Relaxed structures: CsOsBr6

Hydrostatic pressure was applied to CsOsBr6. The atoms and the lattice relaxed at each pressure.

CsOsBr6 (R-3m), spin-polarized, unstable to distortion according to a learned potential, relaxed in PBEsol (GPAW):
{"group": "R-3m", "cell": {"a": 7.147, "c": 19.142}, "sites": [["Br", "18h", 0.0091, 0.5046, 0.0926], ["Cs", "3a", 0, 0, 0], ["Os", "3b", 0, 0, 0.5]]}

CsOsBr6 (R-3m), spin-polarized, unstable to distortion according to a learned potential, relaxed in r2SCAN (VASP):
{"group": "R-3m", "cell": {"a": 7.27, "c": 19.558}, "sites": [["Br", "18h", 0.0128, 0.5064, 0.0939], ["Cs", "3a", 0, 0, 0], ["Os", "3b", 0, 0, 0.5]]}

CsOsBr6 (R-3m), spin-polarized, unstable to distortion according to a learned potential, relaxed in vdW-DF2 (VASP):
{"group": "R-3m", "cell": {"a": 7.348, "c": 19.776}, "sites": [["Br", "18h", 0.0058, 0.5029, 0.0924], ["Cs", "3a", 0, 0, 0], ["Os", "3b", 0, 0, 0.5]]}

CsOsBr6 (R-3m), spin-polarized, unstable to distortion according to a learned potential, relaxed in BLYP (SIESTA):
{"group": "R-3m", "cell": {"a": 7.531, "c": 20.009}, "sites": [["Br", "18h", 0.0158, 0.5079, 0.0938], ["Cs", "3a", 0, 0, 0], ["Os", "3b", 0, 0, 0.5]]}

CsOsBr6 (R-3m), at 1 GPa, spin-polarized, relaxed in HSE06 (VASP):
{"group": "R-3m", "cell": {"a": 7.139, "c": 19.29}, "sites": [["Br", "18h", 0.0094, 0.5047, 0.0934], ["Cs", "3a", 0, 0, 0], ["Os", "3b", 0, 0, 0.5]]}

CsOsBr6 (R-3m), at 1 GPa, spin-polarized, relaxed in PBEsol (GPAW):
{"group": "R-3m", "cell": {"a": 6.976, "c": 18.702}, "sites": [["Br", "18h", 0.0019, 0.501, 0.0912], ["Cs", "3a", 0, 0, 0], ["Os", "3b", 0, 0, 0.5]]}

CsOsBr6 (R-3m), at 1 GPa, spin-polarized, relaxed in r2SCAN (VASP):
{"group": "R-3m", "cell": {"a": 7.092, "c": 19.099}, "sites": [["Br", "18h", 0.0056, 0.5028, 0.0925], ["Cs", "3a", 0, 0, 0], ["Os", "3b", 0, 0, 0.5]]}

CsOsBr6 (R-3m), at 1 GPa, spin-polarized, relaxed in vdW-DF2 (VASP):
{"group": "R-3m", "cell": {"a": 7.204, "c": 19.363}, "sites": [["Br", "18h", 0.0004, 0.5002, 0.0913], ["Cs", "3a", 0, 0, 0], ["Os", "3b", 0, 0, 0.5]]}

CsOsBr6 (R-3m), at 1 GPa, spin-polarized, relaxed in BLYP (SIESTA):
{"group": "R-3m", "cell": {"a": 7.293, "c": 19.484}, "sites": [["Br", "18h", 0.0064, 0.5032, 0.0923], ["Cs", "3a", 0, 0, 0], ["Os", "3b", 0, 0, 0.5]]}

CsOsBr6 (R-3m), at 4 GPa, spin-polarized, relaxed in HSE06 (VASP):
{"group": "R-3m", "cell": {"a": 6.834, "c": 18.437}, "sites": [["Br", "18h", 0.0027, 0.5014, 0.909], ["Cs", "3a", 0, 0, 0], ["Os", "3b", 0, 0, 0.5]]}

CsOsBr6 (R-3m), at 4 GPa, spin-polarized, relaxed in PBEsol (GPAW) (doubtful):
{"group": "R-3m", "cell": {"a": 6.679, "c": 17.833}, "sites": [["Br", "18h", 0.0109, 0.5054, 0.9108], ["Cs", "3a", 0, 0, 0], ["Os", "3b", 0, 0, 0.5]]}

CsOsBr6 (R-3m), at 4 GPa, spin-polarized, relaxed in r2SCAN (VASP):
{"group": "R-3m", "cell": {"a": 6.834, "c": 18.341}, "sites": [["Br", "18h", 0.0044, 0.5022, 0.9096], ["Cs", "3a", 0, 0, 0], ["Os", "3b", 0, 0, 0.5]]}

CsOsBr6 (R-3m), at 4 GPa, spin-polarized, relaxed in vdW-DF2 (VASP):
{"group": "R-3m", "cell": {"a": 6.965, "c": 18.609}, "sites": [["Br", "18h", 0.0083, 0.5042, 0.9104], ["Cs", "3a", 0, 0, 0], ["Os", "3b", 0, 0, 0.5]]}
